Relaxed structures from a DFT study of As on C's site in Si2CN4 (Aea2)

They can include metastable forms and reference structures, such as a clean host or a free molecule. Learned potentials proposed many of the starting structures, and made any amorphous part.

A periodic cell (AsC11N48Si24, charge +1), relaxed in r2SCAN:
84
Lattice="10.9346 0 0 5.4673 -6.963 -7.2743 5.4673 6.963 -7.2743" pbc="T T T"
C 16.389 0.012 -14.337
N 19.317 -1.209 -11.97
C 19.132 -0.019 -11.914
C 13.697 0.068 -11.868
N 13.588 1.271 -11.859
N 13.82 -1.131 -11.812
N 18.963 1.171 -11.825
Si 7.658 -4.124 -9.697
Si 13.098 -4.14 -9.716
Si 10.394 -2.801 -9.716
Si 15.83 -2.815 -9.703
Si 11.448 2.839 -9.707
Si 16.967 2.76 -9.714
Si 8.718 4.162 -9.704
Si 14.23 4.153 -9.669
N 10.729 -1.168 -9.484
C 10.944 0.018 -9.488
N 16.057 -1.184 -9.37
C 16.4 -0.031 -9.431
N 16.746 1.121 -9.418
N 11.164 1.202 -9.433
N 8.89 -3.174 -8.952
N 12.944 3.275 -8.95
N 10.221 3.783 -8.95
N 11.611 -3.758 -8.946
N 17.089 -3.712 -8.943
N 14.353 -3.277 -8.937
N 7.5 3.216 -8.939
N 15.689 3.615 -8.938
Si 11.443 -4.139 -7.271
Si 6.009 -3.983 -7.262
Si 8.76 -2.776 -7.283
Si 14.152 -2.829 -7.283
Si 7.728 2.805 -7.28
Si 13.083 2.798 -7.295
Si 15.875 3.878 -7.263
Si 10.391 4.166 -7.278
N 13.658 -1.234 -7.09
C 8.329 0.041 -7.087
C 13.566 -0.033 -7.135
N 8.314 1.246 -7.068
N 13.463 1.167 -7.135
N 11.008 -5.749 -7.03
N 8.358 -1.161 -7.048
N 10.846 5.772 -7.04
N 5.781 -5.643 -6.864
N 5.639 5.401 -6.909
N 12.978 -3.843 -6.528
N 7.515 -3.687 -6.507
N 10.258 -3.14 -6.514
N 15.684 -3.086 -6.526
N 6.165 2.94 -6.513
N 11.587 3.167 -6.522
N 14.346 3.686 -6.525
N 8.856 3.872 -6.527
Si 14.199 4.113 -4.865
Si 13.118 -4.173 -4.847
Si 7.672 -4.085 -4.837
Si 4.901 -2.804 -4.835
Si 10.412 -2.788 -4.836
Si 6.007 2.77 -4.805
Si 11.443 2.833 -4.841
Si 8.719 4.211 -4.847
N 10.862 -1.185 -4.557
C 10.956 0.017 -4.58
N 5.272 -1.194 -4.526
C 5.456 -0.007 -4.505
N 11.051 1.218 -4.522
N 5.646 1.179 -4.404
N 6.134 -3.775 -4.112
N 11.598 -3.814 -4.105
N 3.392 -3.189 -4.103
N 8.869 -3.077 -4.085
N 7.514 3.212 -4.105
N 12.968 3.183 -4.099
N 4.781 3.775 -4.116
N 10.236 3.826 -4.107
N 7.873 1.134 -2.26
N 2.93 -1.162 -2.191
C 2.716 0.022 -2.191
C 8.241 0.001 -2.175
N 2.478 1.204 -2.124
N 8.698 -1.123 -1.977
As 10.595 -0.074 -0.189

A periodic cell (AsC11N48Si24, charge -1), relaxed in r2SCAN:
84
Lattice="10.9346 0 0 5.4673 -6.963 -7.2743 5.4673 6.963 -7.2743" pbc="T T T"
As 11.747 -0.136 -14.274
C 16.398 0.012 -14.33
N 19.235 -1.264 -11.921
C 19.11 -0.067 -11.908
N 13.893 -1.151 -11.753
C 13.728 0.043 -11.828
N 18.94 1.125 -11.801
N 13.559 1.236 -11.835
Si 13.159 -4.155 -9.705
Si 7.683 -4.118 -9.687
Si 10.429 -2.817 -9.719
Si 15.886 -2.815 -9.691
Si 11.46 2.836 -9.727
Si 16.946 2.819 -9.695
Si 14.205 4.13 -9.696
Si 8.74 4.154 -9.726
N 10.818 -1.188 -9.488
C 10.933 0.012 -9.528
N 11.043 1.212 -9.511
N 16.179 -1.174 -9.433
C 16.422 0.005 -9.447
N 16.661 1.184 -9.396
N 11.645 -3.778 -8.953
N 8.918 -3.148 -8.954
N 12.971 3.156 -8.962
N 15.7 3.73 -8.953
N 10.248 3.799 -8.954
N 17.128 -3.722 -8.939
N 14.379 -3.206 -8.947
N 7.517 3.227 -8.947
Si 11.487 -4.145 -7.278
Si 14.207 -2.852 -7.27
Si 8.772 -2.782 -7.276
Si 13.093 2.754 -7.29
Si 7.69 2.852 -7.275
Si 15.841 4.107 -7.257
Si 10.406 4.16 -7.277
Si 5.989 -4.108 -7.248
C 13.5 -0.089 -7.093
C 8.305 0.053 -7.072
N 13.319 1.098 -7.102
N 8.206 1.254 -7.057
N 11.029 -5.751 -7.026
N 13.632 -1.284 -7.03
N 8.422 -1.146 -7.029
N 15.92 5.711 -6.953
N 10.82 5.776 -7.027
N 5.413 -5.614 -6.942
N 13.02 -3.875 -6.529
N 7.546 -3.718 -6.53
N 10.293 -3.144 -6.529
N 15.755 -2.999 -6.544
N 6.164 3.105 -6.538
N 11.596 3.166 -6.524
N 14.354 3.581 -6.51
N 8.879 3.863 -6.521
Si 7.686 -4.107 -4.869
Si 4.935 -2.785 -4.855
Si 6.027 2.814 -4.858
Si 14.206 4.084 -4.885
Si 13.157 -4.215 -4.849
Si 10.433 -2.821 -4.842
Si 11.466 2.817 -4.84
Si 8.749 4.189 -4.834
N 10.832 -1.202 -4.557
C 10.946 -0.002 -4.592
N 11.057 1.198 -4.568
C 5.47 0.008 -4.53
N 5.698 1.19 -4.534
N 5.236 -1.171 -4.448
N 11.64 -3.813 -4.106
N 6.174 -3.741 -4.117
N 3.436 -3.227 -4.112
N 8.909 -3.158 -4.107
N 12.987 3.144 -4.097
N 7.532 3.206 -4.102
N 4.79 3.763 -4.111
N 10.263 3.802 -4.098
N 2.935 -1.166 -2.278
N 8.309 -1.217 -2.191
C 2.784 0.029 -2.246
C 8.183 -0.02 -2.21
N 2.627 1.222 -2.153
N 8.023 1.175 -2.202

A periodic cell (AsC11N48Si24, charge -3), relaxed in r2SCAN:
84
Lattice="10.9346 0 0 5.4673 -6.963 -7.2743 5.4673 6.963 -7.2743" pbc="T T T"
C 16.359 0.042 -14.287
As 20.508 0.087 -14.153
C 19.294 0.082 -12.258
N 13.767 -1.212 -11.833
N 19.143 -1.127 -11.847
C 13.655 -0.009 -11.839
N 13.56 1.193 -11.763
N 18.901 1.201 -11.763
Si 7.7 -4.065 -9.762
Si 10.43 -2.813 -9.707
Si 15.908 -2.823 -9.668
Si 11.442 2.831 -9.713
Si 16.951 2.836 -9.704
Si 8.733 4.188 -9.705
Si 13.188 -4.269 -9.631
Si 14.18 4.201 -9.626
C 10.874 0.023 -9.492
C 16.43 0.009 -9.452
N 10.927 1.228 -9.523
N 10.821 -1.179 -9.391
N 16.239 -1.179 -9.396
N 16.589 1.205 -9.425
N 12.965 3.109 -8.964
N 11.644 -3.783 -8.939
N 17.131 -3.788 -8.941
N 8.921 -3.16 -8.932
N 14.378 -3.168 -8.947
N 7.532 3.204 -8.943
N 10.251 3.835 -8.945
N 15.731 3.764 -8.933
Si 5.966 -4.334 -7.266
Si 11.475 -4.111 -7.262
Si 8.714 -2.851 -7.258
Si 14.247 -2.855 -7.265
Si 13.035 2.65 -7.298
Si 7.693 2.81 -7.274
Si 10.392 4.176 -7.261
N 12.94 0.947 -7.248
Si 15.771 3.959 -7.218
C 13.457 -0.132 -7.11
C 8.22 -0.022 -7.061
N 8.164 1.184 -7.086
N 5.575 -5.898 -7.003
N 11.038 -5.725 -6.971
N 8.279 -1.225 -6.979
N 10.714 5.813 -6.992
N 13.946 -1.219 -6.926
N 7.528 -3.864 -6.524
N 12.99 -3.774 -6.518
N 15.754 -3.192 -6.53
N 10.255 -3.132 -6.504
N 6.189 3.083 -6.515
N 11.598 3.215 -6.521
N 14.363 3.253 -6.491
N 8.884 3.797 -6.503
N 15.586 5.408 -6.427
Si 14.367 4.355 -5.072
Si 4.95 -2.826 -4.87
Si 13.159 -4.178 -4.832
Si 7.686 -4.149 -4.833
Si 10.392 -2.764 -4.819
Si 6.03 2.806 -4.814
Si 11.546 2.915 -4.821
Si 8.733 4.125 -4.808
N 5.346 -1.206 -4.596
N 10.737 -1.117 -4.603
C 5.489 -0.009 -4.589
C 10.947 0.075 -4.603
N 11.16 1.261 -4.562
N 5.617 1.186 -4.53
N 6.162 -3.78 -4.103
N 11.636 -3.714 -4.091
N 3.432 -3.142 -4.1
N 8.881 -3.142 -4.068
N 7.565 3.099 -4.063
N 13.046 3.297 -4.13
N 4.834 3.81 -4.095
N 10.271 3.832 -4.086
N 2.659 1.248 -2.274
N 2.881 -1.152 -2.159
C 2.763 0.052 -2.238
N 8.313 -1.199 -2.026
N 8.048 1.13 -1.993
C 8.476 -0.007 -1.575

A periodic cell (AsC11N48Si24, charge -3), relaxed in r2SCAN:
84
Lattice="10.9346 0 0 5.4673 -6.963 -7.2743 5.4673 6.963 -7.2743" pbc="T T T"
C 16.381 -0.016 -14.314
As 12.204 -0.086 -14.247
C 13.369 -0.013 -12.382
N 13.779 -1.131 -11.878
C 19.134 -0.005 -11.873
N 13.472 1.168 -11.86
N 19.326 -1.195 -11.824
N 18.915 1.181 -11.846
Si 7.635 -4.234 -9.659
Si 13.135 -4.138 -9.703
Si 10.383 -2.855 -9.708
Si 15.841 -2.794 -9.7
Si 11.44 2.822 -9.701
Si 16.903 2.835 -9.7
Si 14.19 4.127 -9.685
Si 8.671 4.229 -9.646
N 10.756 -1.212 -9.48
C 10.938 -0.018 -9.493
C 16.331 0.022 -9.487
N 16.511 1.209 -9.506
N 16.167 -1.166 -9.39
N 11.108 1.175 -9.431
N 17.069 -3.712 -8.96
N 8.877 -3.201 -8.958
N 7.48 3.142 -8.951
N 11.618 -3.792 -8.939
N 14.324 -3.16 -8.944
N 12.946 3.194 -8.929
N 10.209 3.76 -8.938
N 15.684 3.755 -8.926
Si 5.976 -4.157 -7.267
Si 11.457 -4.156 -7.267
Si 8.728 -2.832 -7.288
Si 14.181 -2.818 -7.267
Si 7.653 2.767 -7.279
Si 13.128 2.847 -7.256
Si 10.349 4.125 -7.271
Si 15.974 4.104 -7.22
C 8.347 0.005 -7.109
N 8.297 1.206 -7.14
N 11.103 -5.787 -7.008
N 8.437 -1.19 -7.024
N 13.725 -1.195 -7.025
C 13.61 0.005 -7.043
N 13.482 1.205 -7.002
N 10.748 5.755 -7.013
N 5.607 -5.7 -6.907
N 5.748 5.477 -6.782
N 12.964 -3.793 -6.51
N 7.491 -3.679 -6.516
N 10.243 -3.188 -6.521
N 15.685 -3.118 -6.523
N 6.093 2.812 -6.538
N 11.6 3.191 -6.511
N 8.839 3.776 -6.527
N 14.368 3.786 -6.52
Si 7.634 -4.206 -4.875
Si 8.658 4.249 -4.863
Si 13.123 -4.135 -4.825
Si 4.899 -2.83 -4.84
Si 10.359 -2.818 -4.843
Si 6.001 2.731 -4.827
Si 11.433 2.859 -4.825
Si 14.203 4.124 -4.843
N 5.267 -1.193 -4.633
N 10.723 -1.172 -4.618
C 10.884 0.025 -4.621
N 11.029 1.221 -4.586
C 5.478 -0.022 -4.482
N 5.716 1.146 -4.28
N 6.134 -3.754 -4.083
N 11.597 -3.761 -4.102
N 3.385 -3.162 -4.07
N 8.854 -3.18 -4.093
N 7.501 3.182 -4.098
N 12.958 3.179 -4.084
N 4.77 3.719 -4.098
N 10.206 3.836 -4.109
N 8.351 -1.192 -2.164
C 8.217 0.005 -2.178
N 2.895 -1.161 -2.052
N 2.501 1.139 -2.11
N 8.07 1.202 -2.15
C 2.409 -0.048 -1.621

A periodic cell (AsC23N96Si48, charge -3), relaxed in r2SCAN:
168
Lattice="0 -13.9259 0 0 0 -14.5487 10.9346 -6.963 -7.2743" pbc="T T T"
N 10.237 -17.052 -21.093
Si 7.653 -18.092 -19.406
Si 10.395 -16.768 -19.419
Si 8.795 -9.786 -19.432
C 8.217 -6.98 -19.175
N 10.688 -15.127 -19.128
N 8.417 -8.167 -19.121
N 7.977 -5.799 -19.142
N 7.54 -10.729 -18.662
N 10.27 -10.214 -18.651
N 8.878 -17.141 -18.65
Si 8.729 -16.77 -16.981
Si 7.693 -11.106 -16.993
Si 4.938 -9.805 -16.969
Si 10.432 -9.804 -16.997
Si 5.971 -4.139 -16.972
C 8.217 -13.936 -16.764
N 8.377 -15.131 -16.726
N 8.061 -12.741 -16.742
N 5.333 -8.173 -16.725
N 10.781 -8.17 -16.738
C 5.484 -6.976 -16.749
N 5.648 -5.782 -16.718
N 7.497 -17.712 -16.223
N 10.239 -17.132 -16.218
N 6.184 -10.753 -16.229
N 3.438 -10.165 -16.233
N 8.916 -10.155 -16.228
N 4.766 -3.179 -16.227
C 2.422 -13.969 -16.131
Si 4.895 -16.748 -14.555
Si 6.019 -11.124 -14.552
Si 3.288 -9.789 -14.561
Si 8.75 -9.788 -14.557
Si 2.223 -4.199 -14.563
Si 7.641 -18.067 -14.548
Si 10.392 -16.762 -14.548
Si 0.536 -11.143 -14.535
C 2.937 -6.949 -14.378
N 2.879 -5.748 -14.394
N 5.345 -15.138 -14.282
N 10.754 -15.124 -14.3
C 5.501 -13.946 -14.316
C 10.927 -13.931 -14.321
N 5.699 -12.756 -14.291
N 8.371 -8.157 -14.309
N 3.043 -8.142 -14.307
C 8.201 -6.963 -14.329
N 8.031 -5.771 -14.291
As 1.3 -14.026 -14.218
N 0.175 -12.681 -14.145
N 0.258 -1.473 -14.031
N 6.128 -17.721 -13.803
N 8.873 -17.111 -13.798
N 7.535 -10.748 -13.797
N 2.043 -10.627 -13.797
N 4.807 -10.167 -13.803
N 10.261 -10.14 -13.799
N 0.664 -4.139 -13.826
N 3.388 -3.166 -13.812
C 2.453 -13.937 -12.367
Si 2.184 -11.176 -12.169
Si 8.717 -16.752 -12.119
Si 7.679 -11.093 -12.114
Si 4.918 -9.8 -12.127
Si 10.414 -9.782 -12.118
Si 0.568 -4.236 -12.118
Si 5.952 -4.129 -12.124
Si 3.202 -2.703 -12.147
N 8.343 -15.118 -11.883
N 2.87 -15.05 -11.853
C 8.194 -13.922 -11.896
N 2.571 -12.753 -11.856
N 8.049 -12.726 -11.855
N 5.307 -8.163 -11.873
N 10.774 -8.154 -11.873
C 5.452 -6.965 -11.893
C 10.927 -6.958 -11.891
N 5.606 -5.768 -11.853
C 0.002 -6.992 -11.76
N 0.242 -5.82 -11.584
N 7.485 -17.709 -11.38
N 10.233 -17.099 -11.375
N 0.691 -10.713 -11.364
N 6.164 -10.737 -11.371
N 3.413 -10.157 -11.383
N 8.899 -10.133 -11.368
N 2.064 -3.791 -11.38
N 4.75 -3.146 -11.392
Si 7.647 -18.067 -9.7
Si 4.914 -16.715 -9.724
Si 10.395 -16.748 -9.686
Si 0.541 -11.118 -9.718
Si 6.005 -11.095 -9.695
Si 3.258 -9.796 -9.722
Si 8.767 -9.779 -9.675
Si 2.222 -4.14 -9.715
N 10.675 -15.1 -9.455
C 5.47 -13.912 -9.457
C 10.878 -13.915 -9.504
C 2.756 -6.96 -9.461
C 8.197 -6.96 -9.467
N 8.002 -5.77 -9.451
C 0.016 -0.013 -9.489
N 5.328 -15.108 -9.406
N 0.161 -12.743 -9.426
N 5.644 -12.72 -9.421
N 2.893 -8.159 -9.444
N 8.361 -8.153 -9.45
N 2.625 -5.761 -9.406
N 6.128 -17.699 -8.96
N 8.861 -17.103 -8.959
N 7.52 -10.734 -8.951
N 2.037 -10.733 -8.934
N 10.26 -10.162 -8.941
N 4.775 -10.136 -8.947
N 0.71 -3.792 -8.941
N 3.42 -3.166 -8.941
Si 8.729 -16.749 -7.278
Si 2.197 -11.096 -7.266
Si 7.704 -11.089 -7.276
Si 4.934 -9.776 -7.271
Si 0.549 -4.145 -7.269
Si 5.982 -4.122 -7.28
Si 3.263 -2.813 -7.27
Si 10.546 -9.821 -7.232
C 8.157 -13.931 -7.059
N 2.872 -15.116 -7.001
N 8.28 -15.129 -7.036
C 2.719 -13.921 -7.034
N 2.563 -12.726 -7.004
N 8.017 -12.733 -7.024
N 5.282 -8.14 -7.017
C 5.44 -6.945 -7.049
N 0.161 -5.774 -7.008
N 5.59 -5.75 -7.022
N 7.497 -17.714 -6.529
N 0.686 -10.737 -6.507
N 6.176 -10.717 -6.531
N 8.94 -10.159 -6.543
N 3.424 -10.145 -6.508
N 2.057 -3.791 -6.513
N 4.771 -3.16 -6.511
Si 6.025 -11.086 -4.857
Si 4.921 -16.723 -4.827
Si 0.537 -11.101 -4.822
Si 3.259 -9.806 -4.819
Si 2.223 -4.125 -4.824
N 5.353 -15.105 -4.606
C 5.494 -13.909 -4.625
N 0.122 -12.725 -4.6
N 5.663 -12.716 -4.607
N 2.894 -8.162 -4.578
C 2.747 -6.964 -4.606
N 2.6 -5.766 -4.586
N 6.14 -17.712 -4.101
N 2.05 -10.775 -4.074
N 4.796 -10.138 -4.104
N 0.694 -3.787 -4.109
N 3.409 -3.131 -4.077
Si 2.191 -11.205 -2.361
Si 0.539 -4.139 -2.423
Si 3.221 -2.711 -2.369
N 0.13 -5.765 -2.234
N 2.531 -12.777 -2.054
N 2.899 -15.078 -2.03
N 0.686 -10.683 -1.674
N 2.051 -3.828 -1.691

A periodic cell (AsC11N48Si24, charge -3), relaxed in r2SCAN:
84
Lattice="10.9346 0 0 5.4673 -6.963 -7.2743 5.4673 6.963 -7.2743" pbc="T T T"
As 12.14 -0.111 -14.265
C 16.389 -0.057 -14.33
C 13.318 -0.033 -12.418
N 13.735 -1.142 -11.897
C 19.113 -0.046 -11.881
N 13.456 1.163 -11.942
N 19.252 -1.244 -11.848
N 18.944 1.15 -11.831
Si 7.616 -4.238 -9.668
Si 13.115 -4.183 -9.731
Si 10.379 -2.88 -9.734
Si 15.81 -2.814 -9.723
Si 11.412 2.793 -9.729
Si 16.899 2.805 -9.702
Si 14.165 4.08 -9.712
Si 8.663 4.232 -9.667
N 10.788 -1.246 -9.523
C 10.914 -0.045 -9.533
C 16.316 -0.002 -9.475
N 11.026 1.155 -9.47
N 16.598 1.166 -9.461
N 16.047 -1.171 -9.409
N 11.602 -3.834 -8.959
N 17.057 -3.693 -8.97
N 8.874 -3.214 -8.979
N 14.311 -3.227 -8.959
N 12.926 3.136 -8.954
N 7.471 3.156 -8.964
N 10.199 3.751 -8.961
N 15.661 3.722 -8.95
Si 11.45 -4.199 -7.283
Si 5.976 -4.135 -7.279
Si 14.155 -2.859 -7.287
Si 8.747 -2.821 -7.312
Si 7.634 2.786 -7.294
Si 13.094 2.79 -7.277
Si 10.345 4.098 -7.29
Si 15.911 4.118 -7.248
N 13.626 -1.256 -7.073
N 8.606 -1.152 -7.131
C 13.55 -0.052 -7.079
C 8.373 0.025 -7.127
N 8.196 1.212 -7.068
N 11.076 -5.824 -7.035
N 13.452 1.149 -7.027
N 10.794 5.71 -7.017
N 5.641 -5.671 -6.888
N 5.511 5.572 -6.833
N 6.084 2.9 -6.559
N 12.963 -3.857 -6.525
N 7.472 -3.597 -6.534
N 10.24 -3.235 -6.534
N 15.67 -3.102 -6.545
N 11.566 3.126 -6.53
N 14.325 3.731 -6.541
N 8.826 3.788 -6.55
Si 7.607 -4.21 -4.919
Si 10.351 -2.868 -4.854
Si 4.877 -2.837 -4.858
Si 5.985 2.744 -4.859
Si 14.168 4.084 -4.868
Si 8.64 4.245 -4.879
Si 13.116 -4.18 -4.835
Si 11.407 2.81 -4.838
N 5.242 -1.21 -4.59
N 10.728 -1.224 -4.622
C 10.869 -0.024 -4.622
N 10.995 1.176 -4.579
C 5.449 -0.03 -4.521
N 5.678 1.147 -4.389
N 6.109 -3.774 -4.108
N 11.587 -3.814 -4.11
N 3.364 -3.177 -4.089
N 8.84 -3.219 -4.116
N 12.938 3.124 -4.103
N 7.487 3.165 -4.119
N 4.745 3.706 -4.124
N 10.187 3.811 -4.132
N 8.296 -1.247 -2.188
C 8.171 -0.049 -2.217
N 8.025 1.149 -2.209
N 2.886 -1.153 -2.092
N 2.476 1.149 -2.073
C 2.382 -0.057 -1.644

A periodic cell (AsC23N96Si48, charge -3), relaxed in r2SCAN:
168
Lattice="0 -13.9259 0 0 0 -14.5487 10.9346 -6.963 -7.2743" pbc="T T T"
N 10.227 -16.99 -21.09
Si 7.64 -18.091 -19.402
Si 10.377 -16.741 -19.406
Si 8.782 -9.775 -19.434
C 8.194 -6.976 -19.163
N 10.647 -15.105 -19.056
N 8.39 -8.164 -19.115
N 7.951 -5.796 -19.12
C 10.91 -13.93 -19.037
N 7.535 -10.727 -18.666
N 10.261 -10.19 -18.652
N 8.863 -17.14 -18.646
Si 8.713 -16.772 -16.977
Si 7.693 -11.109 -16.999
Si 4.948 -9.8 -16.984
Si 10.424 -9.791 -16.995
Si 5.953 -4.134 -16.972
C 8.205 -13.942 -16.762
N 8.072 -12.743 -16.757
N 5.372 -8.171 -16.765
C 5.479 -6.97 -16.76
N 8.341 -15.14 -16.706
N 10.776 -8.16 -16.727
N 5.596 -5.77 -16.701
N 7.484 -17.724 -16.224
N 10.227 -17.131 -16.221
N 6.185 -10.753 -16.234
N 8.91 -10.154 -16.229
N 3.446 -10.145 -16.244
N 4.761 -3.154 -16.228
C 2.4 -13.944 -16.132
Si 10.379 -16.763 -14.551
Si 4.896 -16.734 -14.553
Si 6.024 -11.122 -14.557
Si 8.75 -9.791 -14.556
Si 3.313 -9.749 -14.576
Si 2.211 -4.156 -14.555
Si 7.628 -18.076 -14.548
Si 0.542 -11.065 -14.535
N 3.175 -8.084 -14.391
C 2.954 -6.905 -14.373
N 5.358 -15.134 -14.266
N 10.73 -15.122 -14.304
C 5.512 -13.942 -14.313
C 10.918 -13.931 -14.325
N 5.713 -12.753 -14.299
N 8.379 -8.161 -14.301
C 8.194 -6.97 -14.324
N 8.01 -5.779 -14.288
N 2.793 -5.717 -14.3
As 1.26 -13.989 -14.226
N 0.201 -12.598 -14.121
N 0.127 -1.368 -14.072
N 6.116 -17.724 -13.803
N 8.864 -17.123 -13.802
N 7.538 -10.752 -13.798
N 2.039 -10.529 -13.797
N 4.812 -10.17 -13.805
N 10.262 -10.143 -13.799
N 0.658 -4.045 -13.826
N 3.387 -3.134 -13.812
C 2.433 -13.917 -12.388
Si 2.178 -11.142 -12.188
Si 8.703 -16.754 -12.127
Si 7.679 -11.095 -12.116
Si 4.922 -9.798 -12.131
Si 10.415 -9.782 -12.118
Si 0.56 -4.196 -12.127
Si 5.941 -4.126 -12.123
Si 3.198 -2.678 -12.144
C 10.928 -20.881 -11.895
N 8.321 -15.12 -11.906
N 2.847 -15.027 -11.862
C 8.188 -13.922 -11.904
N 2.572 -12.724 -11.902
N 5.318 -8.161 -11.881
N 10.785 -8.153 -11.88
C 5.448 -6.961 -11.893
N 8.059 -12.724 -11.848
N 5.586 -5.762 -11.843
N 0.227 -5.792 -11.652
N 7.476 -17.709 -11.38
N 10.22 -17.095 -11.381
N 0.686 -10.688 -11.372
N 6.165 -10.733 -11.372
N 3.414 -10.143 -11.387
N 8.899 -10.13 -11.373
N 2.058 -3.769 -11.381
N 4.744 -3.132 -11.392
Si 7.634 -18.068 -9.699
Si 4.907 -16.709 -9.721
Si 10.373 -16.731 -9.696
Si 0.535 -11.104 -9.728
Si 6.003 -11.093 -9.698
Si 3.255 -9.788 -9.726
Si 8.762 -9.776 -9.682
Si 2.214 -4.131 -9.719
N 10.589 -15.071 -9.482
C 0.014 -13.929 -9.493
C 5.463 -13.908 -9.454
C 10.858 -13.899 -9.5
N 8.358 -8.151 -9.463
C 2.75 -6.952 -9.469
C 8.183 -6.96 -9.473
N 7.973 -5.773 -9.451
N 5.312 -15.102 -9.397
N 0.164 -12.733 -9.446
N 5.645 -12.717 -9.424
N 2.896 -8.15 -9.448
N 2.609 -5.755 -9.42
N 6.118 -17.693 -8.958
N 8.855 -17.115 -8.957
N 7.516 -10.73 -8.956
N 4.771 -10.132 -8.952
N 2.031 -10.723 -8.94
N 10.256 -10.152 -8.946
N 0.702 -3.787 -8.945
N 3.412 -3.163 -8.942
Si 8.709 -16.739 -7.28
Si 2.188 -11.092 -7.271
Si 7.698 -11.086 -7.281
Si 4.927 -9.776 -7.276
Si 0.547 -4.146 -7.274
Si 5.975 -4.121 -7.279
Si 3.256 -2.809 -7.27
Si 10.515 -9.771 -7.24
N 8.212 -15.129 -7.064
C 8.131 -13.927 -7.071
C 5.431 -6.945 -7.05
N 2.866 -15.112 -7.007
C 2.709 -13.917 -7.04
N 2.548 -12.723 -7.01
N 8.03 -12.725 -7.022
N 5.269 -8.14 -7.017
N 0.167 -5.776 -7.014
N 5.581 -5.75 -7.026
N 7.491 -17.718 -6.526
N 0.677 -10.734 -6.511
N 6.169 -10.718 -6.537
N 3.415 -10.139 -6.516
N 8.923 -10.147 -6.545
N 2.053 -3.789 -6.513
N 4.763 -3.16 -6.511
Si 6.022 -11.086 -4.863
Si 4.913 -16.717 -4.829
Si 0.53 -11.095 -4.825
Si 3.254 -9.8 -4.826
Si 2.222 -4.118 -4.822
N 5.353 -15.103 -4.611
C 5.49 -13.907 -4.629
N 0.117 -12.721 -4.603
N 5.658 -12.713 -4.609
N 2.89 -8.155 -4.584
C 2.752 -6.955 -4.61
N 2.617 -5.755 -4.588
N 6.125 -17.709 -4.1
N 2.042 -10.763 -4.078
N 4.792 -10.137 -4.116
N 0.69 -3.792 -4.106
N 3.399 -3.112 -4.075
Si 2.188 -11.176 -2.363
Si 0.542 -4.129 -2.416
Si 3.215 -2.685 -2.369
N 0.173 -5.76 -2.199
N 2.879 -15.053 -2.031
N 2.515 -12.75 -2.048
N 0.691 -10.625 -1.677
N 2.055 -3.808 -1.687

A periodic cell (AsC11N48Si24, charge +1), relaxed in HSE06:
84
Lattice="10.9346 0 0 5.4673 -6.963 -7.2743 5.4673 6.963 -7.2743" pbc="T T T"
C 16.41 -0.005 -14.356
N 13.824 -1.168 -11.877
N 19.222 -1.232 -11.863
C 13.685 0.023 -11.908
C 19.116 -0.035 -11.9
N 13.547 1.216 -11.899
N 19.007 1.16 -11.893
Si 7.619 -4.172 -9.682
Si 13.126 -4.14 -9.699
Si 10.394 -2.817 -9.705
Si 15.825 -2.771 -9.721
Si 11.483 2.815 -9.708
Si 16.984 2.776 -9.716
Si 8.755 4.135 -9.702
Si 14.251 4.168 -9.691
C 10.937 -0.001 -9.466
C 16.407 0.003 -9.466
N 10.63 -1.163 -9.436
N 16.018 -1.127 -9.448
N 16.796 1.134 -9.427
N 11.243 1.16 -9.448
N 12.967 3.295 -8.951
N 11.632 -3.748 -8.946
N 17.097 -3.627 -8.941
N 8.91 -3.304 -8.949
N 14.359 -3.224 -8.936
N 7.517 3.235 -8.934
N 15.714 3.642 -8.943
N 10.246 3.744 -8.945
Si 11.464 -4.149 -7.278
Si 5.95 -3.922 -7.272
Si 8.737 -2.846 -7.291
Si 14.144 -2.769 -7.282
Si 7.726 2.775 -7.281
Si 13.144 2.846 -7.293
Si 15.922 3.942 -7.274
Si 10.418 4.14 -7.276
N 11.071 -5.776 -7.061
N 8.337 -1.218 -7.108
N 13.616 -1.178 -7.112
C 8.286 -0.02 -7.137
C 13.59 0.022 -7.136
N 8.243 1.178 -7.126
N 13.555 1.219 -7.118
N 10.813 5.766 -7.062
N 16.173 -5.477 -6.984
N 5.657 5.517 -6.98
N 7.485 -3.761 -6.523
N 12.986 -3.803 -6.529
N 10.239 -3.193 -6.522
N 15.693 -2.956 -6.509
N 6.181 2.979 -6.51
N 11.64 3.179 -6.519
N 8.895 3.798 -6.529
N 14.388 3.767 -6.519
Si 13.146 -4.175 -4.861
Si 10.421 -2.822 -4.854
Si 11.457 2.802 -4.851
Si 8.734 4.166 -4.86
Si 7.667 -4.123 -4.846
Si 4.926 -2.769 -4.807
Si 6.015 2.78 -4.81
Si 14.202 4.119 -4.84
N 10.851 -1.206 -4.597
C 10.938 -0.009 -4.631
N 11.024 1.187 -4.594
C 5.464 0.006 -4.453
N 5.314 -1.181 -4.411
N 5.612 1.194 -4.414
N 6.143 -3.787 -4.113
N 11.625 -3.822 -4.111
N 3.411 -3.186 -4.098
N 8.885 -3.126 -4.102
N 12.996 3.1 -4.098
N 7.531 3.183 -4.097
N 4.798 3.797 -4.113
N 10.254 3.807 -4.112
N 3.027 -1.141 -2.211
C 2.632 -0.022 -2.161
C 8.301 0.018 -2.174
N 7.924 1.146 -2.205
N 8.762 -1.104 -2.054
N 2.143 1.09 -2.017
As 10.98 0.025 -0.419
